Relaxed structures: Cu4CrSe4

One point defect at a time was put into Cu4CrSe4: Cr vacancy; Cu-on-Cr antisite; Cu-on-Se antisite. The perfect cell has 36 atoms. Its lattice was held, and the atoms relaxed.

Cu4CrSe4 (I-42m), spin-polarized, relaxed in r2SCAN:
{"group": "I-42m", "cell": {"a": 5.578, "c": 11.236}, "sites": [["Cr", "2a", 0, 0, 0], ["Cu", "4c", 0, 0.5, 0], ["Cu", "4e", 0, 0, 0.2461], ["Se", "8i", 0.2497, 0.2497, 0.3748]]}

A neutral Cr vacancy in Cu4CrSe4 (I-42m), 36-atom cell, spin-polarized, relaxed in r2SCAN:
{"group": "I-4m2", "cell": {"a": 7.888, "c": 22.471}, "sites": [["Cr", "2b", 0, 0, 0.5], ["Cr", "2c", 0, 0.5, 0.25], ["Cr", "2d", 0, 0.5, 0.75], ["Cu", "4e", 0, 0, 0.1168], ["Cu", "4e", 0, 0, 0.3772], ["Cu", "4f", 0, 0.5, 0.127], ["Cu", "4f", 0, 0.5, 0.6235], ["Cu", "8g", 0.2432, 0.2432, 0], ["Cu", "8h", 0.2495, 0.2505, 0.25], ["Se", "8i", 0, 0.2485, 0.1869], ["Se", "8i", 0, 0.2504, 0.4384], ["Se", "8i", 0, 0.2506, 0.6873], ["Se", "8i", 0, 0.2535, 0.9379]]}

A neutral Cr vacancy in Cu4CrSe4 (I-42m), 36-atom cell, spin-polarized, relaxed in PBEsol:
{"group": "I-4m2", "cell": {"a": 7.758, "c": 22.295}, "sites": [["Cr", "2b", 0, 0, 0.5], ["Cr", "2c", 0, 0.5, 0.25], ["Cr", "2d", 0, 0.5, 0.75], ["Cu", "4e", 0, 0, 0.1165], ["Cu", "4e", 0, 0, 0.3783], ["Cu", "4f", 0, 0.5, 0.1271], ["Cu", "4f", 0, 0.5, 0.6258], ["Cu", "8g", 0.2461, 0.2461, 0], ["Cu", "8h", 0.2495, 0.2505, 0.75], ["Se", "8i", 0, 0.2498, 0.4389], ["Se", "8i", 0, 0.2504, 0.1875], ["Se", "8i", 0, 0.2506, 0.6878], ["Se", "8i", 0, 0.2559, 0.9377]]}

A neutral Cu-on-Cr antisite in Cu4CrSe4 (I-42m), 36-atom cell, spin-polarized, relaxed in r2SCAN:
{"group": "I-4m2", "cell": {"a": 7.888, "c": 22.471}, "sites": [["Cr", "2b", 0, 0, 0.5], ["Cr", "2c", 0, 0.5, 0.25], ["Cr", "2d", 0, 0.5, 0.75], ["Cu", "2a", 0, 0, 0], ["Cu", "4e", 0, 0, 0.1191], ["Cu", "4e", 0, 0, 0.3776], ["Cu", "4f", 0, 0.5, 0.127], ["Cu", "4f", 0, 0.5, 0.6281], ["Cu", "8g", 0.2458, 0.2458, 0], ["Cu", "8h", 0.2491, 0.2509, 0.25], ["Se", "8i", 0, 0.2476, 0.688], ["Se", "8i", 0, 0.2488, 0.1869], ["Se", "8i", 0, 0.2512, 0.438], ["Se", "8i", 0, 0.257, 0.9365]]}

A neutral Cu-on-Cr antisite in Cu4CrSe4 (I-42m), 36-atom cell, spin-polarized, relaxed in PBEsol:
{"group": "I-4m2", "cell": {"a": 7.758, "c": 22.295}, "sites": [["Cr", "2b", 0, 0, 0.5], ["Cr", "2c", 0, 0.5, 0.25], ["Cr", "2d", 0, 0.5, 0.75], ["Cu", "2a", 0, 0, 0], ["Cu", "4e", 0, 0, 0.1183], ["Cu", "4e", 0, 0, 0.3787], ["Cu", "4f", 0, 0.5, 0.1271], ["Cu", "4f", 0, 0.5, 0.6303], ["Cu", "8g", 0.2467, 0.2467, 0], ["Cu", "8h", 0.2495, 0.2505, 0.25], ["Se", "8i", 0, 0.2467, 0.6887], ["Se", "8i", 0, 0.2506, 0.1874], ["Se", "8i", 0, 0.2511, 0.4386], ["Se", "8i", 0, 0.2604, 0.9358]]}

A neutral Cu-on-Se antisite in Cu4CrSe4 (I-42m), 36-atom cell, spin-polarized, relaxed in r2SCAN:
36
Lattice="5.5779 5.5779 0 -5.5779 5.5779 0 -5.5779 0 11.2357" pbc="T T T"
Cu -2.806 5.61 0.019
Cr -0.016 5.594 0.039
Cu -0.033 8.384 0.019
Se -1.414 1.414 1.374
Se -4.194 4.194 1.404
Se 1.404 4.174 1.381
Se -1.41 6.988 1.441
Cu -5.598 5.598 2.739
Cu 0.015 5.563 2.771
Cu -2.793 2.793 2.852
Cu -2.818 8.396 2.886
Se -1.4 4.194 4.194
Se -4.22 6.973 4.234
Se 1.384 6.978 4.194
Se -1.395 9.798 4.234
Cr -2.738 2.738 5.643
Cu -0.003 2.817 5.626
Cu -2.778 5.581 5.595
Cu 2.761 5.581 5.626
Cr -2.802 8.38 5.626
Cu -0.003 8.356 5.595
Se -4.2 4.2 6.965
Se -1.395 6.973 7.018
Cu -6.856 6.856 7.117
Se -4.193 9.771 7.052
Cu -2.79 2.79 8.332
Cu -2.784 8.362 8.389
Cu -0.017 5.595 8.471
Cu -5.427 5.427 8.564
Se -4.16 1.405 9.794
Se -6.999 4.211 9.83
Se -1.405 4.16 9.794
Se -4.211 6.999 9.83
Cu -5.574 2.787 11.196
Cu -2.787 5.574 11.196
Cr -0.01 5.588 11.203

A neutral Cu-on-Se antisite in Cu4CrSe4 (I-42m), 36-atom cell, spin-polarized, relaxed in PBEsol:
36
Lattice="5.4854 5.4854 0 -5.4854 5.4854 0 -5.4854 0 11.1474" pbc="T T T"
Cu -2.759 5.516 0.022
Cr -0.016 5.501 0.033
Cu -0.03 8.244 0.022
Se -1.391 1.391 1.36
Se -4.117 4.117 1.392
Se 1.389 4.097 1.362
Se -1.389 6.875 1.426
Cu -5.501 5.501 2.701
Cu 0.017 5.468 2.724
Cu -2.743 2.743 2.848
Cu -2.772 8.258 2.887
Se -1.367 4.131 4.161
Se -4.152 6.852 4.204
Se 1.354 6.852 4.161
Se -1.367 9.637 4.204
Cr -2.71 2.71 5.589
Cu 0.002 2.769 5.581
Cu -2.731 5.491 5.554
Cu 2.716 5.483 5.581
Cr -2.754 8.24 5.586
Cu -0.005 8.216 5.554
Se -4.145 4.145 6.919
Cu -6.738 6.738 7.033
Se -1.366 6.852 6.962
Se -4.131 9.616 6.989
Cu -2.737 2.737 8.235
Cu -2.741 8.227 8.299
Cu -0.016 5.501 8.432
Cu -5.358 5.358 8.513
Se -4.083 1.388 9.725
Se -1.388 4.083 9.725
Se -6.893 4.13 9.766
Se -4.13 6.893 9.766
Cu -5.48 2.742 11.11
Cu -2.742 5.48 11.11
Cr -0.006 5.492 11.117
